Relaxed structures: TiW2NbSi4

In TiW2NbSi4, every W atom was replaced by V or Mo. Each began in the structure of TiW2NbSi4, and the atoms and the lattice relaxed within its symmetry.

TiW2NbSi4 (Pmm2), relaxed in WC (SIESTA):
{"group": "Pmm2", "cell": {"a": 3.1, "b": 7.969, "c": 4.814}, "sites": [["Nb", "1a", 0, 0, 0.9749], ["Si", "2g", 0, 0.2533, 0.6173], ["Si", "2h", 0.5, 0.2521, 0.1329], ["Ti", "1b", 0, 0.5, 0.9768], ["W", "1c", 0.5, 0, 0.4769], ["W", "1d", 0.5, 0.5, 0.477]]}

TiV2NbSi4 (Pmm2), relaxed in PBEsol (VASP):
{"group": "Pmm2", "cell": {"a": 3.163, "b": 7.803, "c": 4.532}, "sites": [["Nb", "1a", 0, 0, 0.9934], ["Si", "2g", 0, 0.2525, 0.5916], ["Si", "2h", 0.5, 0.2537, 0.1229], ["Ti", "1b", 0, 0.5, 0.9934], ["V", "1c", 0.5, 0, 0.4951], ["V", "1d", 0.5, 0.5, 0.4952]]}

TiV2NbSi4 (Pmm2), relaxed in WC (SIESTA):
{"group": "Pmm2", "cell": {"a": 3.191, "b": 7.805, "c": 4.538}, "sites": [["Nb", "1a", 0, 0, 0.995], ["Si", "2g", 0, 0.2526, 0.5886], ["Si", "2h", 0.5, 0.2535, 0.1216], ["Ti", "1b", 0, 0.5, 0.9955], ["V", "1c", 0.5, 0, 0.4975], ["V", "1d", 0.5, 0.5, 0.4976]]}

TiMo2NbSi4 (Pmm2), relaxed in PBEsol (VASP):
{"group": "Pmm2", "cell": {"a": 3.095, "b": 7.946, "c": 4.77}, "sites": [["Mo", "1c", 0.5, 0, 0.4795], ["Mo", "1d", 0.5, 0.5, 0.4791], ["Nb", "1a", 0, 0, 0.9767], ["Si", "2g", 0, 0.2531, 0.6127], ["Si", "2h", 0.5, 0.2525, 0.1336], ["Ti", "1b", 0, 0.5, 0.9781]]}

TiMo2NbSi4 (Pmm2), relaxed in WC (SIESTA):
{"group": "Pmm2", "cell": {"a": 3.115, "b": 7.968, "c": 4.773}, "sites": [["Mo", "1c", 0.5, 0, 0.4807], ["Mo", "1d", 0.5, 0.5, 0.4799], ["Nb", "1a", 0, 0, 0.978], ["Si", "2g", 0, 0.2532, 0.6121], ["Si", "2h", 0.5, 0.2523, 0.1318], ["Ti", "1b", 0, 0.5, 0.9795]]}
